Relaxed structures: MgGeN2

Films of MgGeN2 with (11-20) faces were cut to different thicknesses. Each has the bulk's composition, and bare surfaces. Indices refer to the conventional cell of the ordered crystal (R3m). The in-plane lattice was held at the bulk's, and all atoms relaxed.

The (11-20) surface of MgGeN2 (R3m), 4.8 Å film, relaxed in PBEsol (Quantum ESPRESSO):
12
Lattice="5.7122 0.0019 0 -1.7942 5.2437 0 0 0 16.1998" pbc="T T F"
N 0.871 3.272 6.321
Mg 2.839 0.006 6.542
N 4.744 0.722 6.603
Ge -0.627 2.485 6.683
Ge 0.035 0.049 8.1
N 1.735 0.652 8.1
Mg 1.922 2.654 8.1
N 3.913 3.35 8.1
Ge -0.627 2.485 9.517
N 4.744 0.722 9.597
Mg 2.839 0.006 9.658
N 0.871 3.272 9.879

The (11-20) surface of MgGeN2 (R3m), 6.4 Å film, relaxed in PBEsol (Quantum ESPRESSO):
16
Lattice="5.7122 0.0019 0 -1.7942 5.2437 0 0 0 17.7996" pbc="T T F"
N 0.873 3.239 6.274
Mg 1.064 5.202 6.55
N 4.71 0.753 6.73
Ge -0.627 2.526 6.758
Ge 0.086 0.039 8.049
Mg 1.915 2.636 8.027
N 1.773 0.626 8.089
N 3.919 3.338 8.058
N 4.816 0.716 9.741
N 0.876 3.248 9.711
Mg 2.812 0.015 9.773
Ge -0.811 2.661 9.751
Ge -1.524 5.148 11.042
N 3.813 3.375 11.07
Mg 1.961 2.581 11.249
N 1.77 0.617 11.526

The (11-20) surface of MgGeN2 (R3m), 8.0 Å film, relaxed in PBEsol (Quantum ESPRESSO):
20
Lattice="5.7122 0.0019 0 -1.7942 5.2437 0 0 0 19.3995" pbc="T T F"
N 0.859 3.236 6.252
Mg 1.054 5.202 6.505
N 4.705 0.734 6.723
Ge -0.617 2.494 6.755
N 1.767 0.634 8.02
Mg 1.923 2.635 8.014
Ge 0.081 0.053 8.089
N 3.933 3.333 8.125
Mg 2.776 0.043 9.7
N 4.849 0.682 9.7
Ge -0.77 2.659 9.7
N 0.914 3.251 9.7
Ge 0.081 0.053 11.31
N 3.933 3.333 11.275
N 1.767 0.634 11.379
Mg 1.923 2.635 11.386
Ge -0.617 2.494 12.645
N 4.705 0.734 12.677
Mg 1.054 5.202 12.895
N 0.859 3.236 13.148

The (11-20) surface of MgGeN2 (R3m), 9.6 Å film, relaxed in PBEsol (Quantum ESPRESSO):
24
Lattice="5.7122 0.0019 0 -1.7942 5.2437 0 0 0 20.9994" pbc="T T F"
N 0.847 3.219 6.227
Mg 1.046 5.181 6.504
N 4.68 0.738 6.778
Ge -0.624 2.499 6.776
N 1.762 0.625 8.015
Mg 1.932 2.621 7.977
Ge 0.082 0.045 8.103
N 3.928 3.332 8.128
N 0.924 3.251 9.632
Mg 2.794 0.032 9.681
Ge -0.758 2.679 9.725
N 4.852 0.695 9.756
N 3.955 3.317 11.243
Ge 0.139 0.057 11.274
Mg 1.897 2.654 11.318
N 1.821 0.629 11.367
N 4.826 0.711 12.871
Ge -0.815 2.666 12.897
N 0.865 3.247 12.984
Mg 1.035 5.243 13.022
N 3.783 3.36 14.222
Ge -1.521 5.121 14.223
Mg 1.943 2.56 14.496
N 1.745 0.597 14.773
